Relaxed structures: Sr2SeS

One point defect at a time was put into Sr2SeS: S vacancy (site 1 of 2); Se vacancy (site 2 of 2); Sr vacancy (next to 1 S and 5 Se). The perfect cell has 32 atoms. Its lattice was held, and the atoms relaxed.

Sr2SeS (P4/nmm), relaxed in PBE (VASP):
{"group": "P4/nmm", "origin": 2, "cell": {"a": 4.376, "c": 24.714}, "sites": [["S", "2c", 0.25, 0.25, 0.4393], ["S", "2c", 0.25, 0.25, 0.6831], ["Se", "2c", 0.25, 0.25, 0.1917], ["Se", "2c", 0.25, 0.25, 0.9356], ["Sr", "2c", 0.25, 0.25, 0.0638], ["Sr", "2c", 0.25, 0.25, 0.318], ["Sr", "2c", 0.25, 0.25, 0.5611], ["Sr", "2c", 0.25, 0.25, 0.8067]]}

A neutral S vacancy (site 1 of 2) in Sr2SeS (P4/nmm), 32-atom cell, relaxed in PBE (VASP):
31
Lattice="-4.376 4.376 0 -4.376 -4.376 0 -4.376 0 24.7143" pbc="T T T"
S -6.564 -2.188 0.11
Sr -8.752 0 0.143
Sr -4.376 0 0.143
Sr -6.564 -2.188 3.121
S -8.752 0 3.137
S -4.376 0 3.137
Sr -6.564 2.188 3.133
S -6.564 -2.188 6.136
Sr -8.752 0 6.147
Sr -4.376 0 6.147
S -6.564 2.188 6.133
Sr -6.564 -2.188 9.131
Sr -6.564 2.188 9.133
S -8.752 0 9.161
S -4.376 0 9.161
Sr -8.752 0 12.213
Sr -4.376 0 12.213
Se -6.564 -2.188 12.253
Se -6.564 2.188 12.254
Sr -6.564 -2.188 15.409
Se -8.752 0 15.398
Se -4.376 0 15.398
Sr -6.564 2.188 15.414
Se -6.564 -2.188 18.579
Sr -8.752 0 18.563
Sr -4.376 0 18.563
Se -6.564 2.188 18.583
Sr -6.564 -2.188 21.737
Se -8.752 0 21.73
Se -4.376 0 21.73
Sr -6.564 2.188 21.778

A neutral Se vacancy (site 2 of 2) in Sr2SeS (P4/nmm), 32-atom cell, relaxed in PBE (VASP):
31
Lattice="-4.376 4.376 0 -4.376 -4.376 0 -4.376 0 24.7143" pbc="T T T"
S -6.564 -2.188 0.096
Sr -8.752 0 0.135
Sr -4.376 0 0.135
S -6.564 2.188 0.104
Sr -6.564 -2.188 3.121
S -8.752 0 3.131
S -4.376 0 3.131
Sr -6.564 2.188 3.124
S -6.564 -2.188 6.132
Sr -8.752 0 6.144
Sr -4.376 0 6.144
S -6.564 2.188 6.135
Sr -6.564 -2.188 9.13
Sr -6.564 2.188 9.134
S -8.752 0 9.161
S -4.376 0 9.161
Sr -8.752 0 12.214
Sr -4.376 0 12.214
Se -6.564 -2.188 12.256
Se -6.564 2.188 12.268
Sr -6.564 -2.188 15.414
Se -8.752 0 15.411
Se -4.376 0 15.411
Sr -6.564 2.188 15.433
Se -6.564 -2.188 18.583
Sr -8.752 0 18.567
Sr -4.376 0 18.567
Se -8.752 0 21.716
Se -4.376 0 21.716
Sr -6.564 -2.188 21.768
Sr -6.564 2.188 21.759

A neutral Sr vacancy (next to 1 S and 5 Se) in Sr2SeS (P4/nmm), 32-atom cell, spin-polarized, relaxed in PBE (VASP):
31
Lattice="-4.376 4.376 0 -4.376 -4.376 0 -4.376 0 24.7143" pbc="T T T"
S -6.564 -2.188 0.098
Sr -8.752 0 0.14
S -6.564 2.188 0.098
Sr -4.376 0 0.152
Sr -6.564 -2.188 3.131
S -8.752 0 3.105
S -4.376 0 3.126
Sr -6.564 2.188 3.131
S -6.564 -2.188 6.115
Sr -8.752 0 6.128
S -6.564 2.188 6.115
Sr -4.376 0 6.154
Sr -6.564 -2.188 9.14
S -8.752 0 9.054
Sr -6.564 2.188 9.14
S -4.376 0 9.172
Sr -4.376 0 12.191
Se -6.564 -2.188 12.278
Se -6.564 2.188 12.278
Sr -6.564 -2.188 15.392
Se -4.376 0 15.413
Sr -6.564 2.188 15.392
Se -8.752 0 15.483
Se -6.564 -2.188 18.594
Sr -8.752 0 18.589
Sr -4.376 0 18.568
Se -6.564 2.188 18.594
Se -8.752 0 21.733
Se -4.376 0 21.719
Sr -6.564 -2.188 21.784
Sr -6.564 2.188 21.784
